Relaxed structures: GeSi4

The amount of As in GeSi4 was varied, by putting it in place of one Si atom (site 1 of 4) in cells of 30 and 10 atoms. In each cell the atoms and the lattice relaxed.

As substituting for Si (site 1 of 4) in GeSi4 (R-3m), 4.17% As, relaxed in PBE (Quantum ESPRESSO):
30
Lattice="3.3953 0.0065 -5.8712 -3.387 0.013 -5.8663 1.1131 15.9204 1.9279" pbc="T T T"
Si 1.131 5.228 -9.791
Ge 1.08 14.726 -9.736
Ge -0.003 1.283 -7.83
Si 2.26 2.098 -7.832
Si -0.003 8.349 -7.835
Si 0.001 10.718 -7.849
Si -1.129 2.1 -5.872
Si -1.132 4.464 -5.878
Si 1.13 5.222 -5.88
Si 1.127 7.591 -5.881
Si 3.376 10.712 -5.887
Si -1.135 11.416 -5.883
As -1.14 13.852 -5.892
Ge 1.203 14.72 -5.896
Ge 0.001 1.281 -3.915
Si 2.262 2.091 -3.923
Si 2.258 4.455 -3.924
Si -2.265 7.591 -3.923
Si -0.006 8.342 -3.927
Si -0.001 10.71 -3.92
Si 2.253 11.464 -3.931
Si 2.245 13.816 -3.937
Ge 1.077 14.721 -2.051
Si -1.135 4.455 -1.965
Si 1.126 5.214 -1.967
Si 1.125 7.584 -1.969
Si -1.138 11.464 -1.973
Si -1.14 13.816 -1.983
Ge 0 1.27 -0.01
Si -0.004 8.336 -0.012

As substituting for Si (site 1 of 4) in GeSi4 (R-3m), 12.5% As, relaxed in PBE (Quantum ESPRESSO):
10
Lattice="0 -0.0001 -3.9166 3.3919 0 -1.9584 -1.1303 -16.1955 1.9588" pbc="T T T"
Ge 2.261 -14.814 -3.916
Si 2.261 -7.745 -3.916
Si 2.261 -5.376 -3.916
Si 1.131 -13.999 -1.958
Si 1.131 -11.636 -1.958
Si 1.131 -4.661 -1.958
As 1.131 -2.22 -1.958
Si 0 -10.875 0
Si 0 -8.498 0
Ge 0 -1.155 0
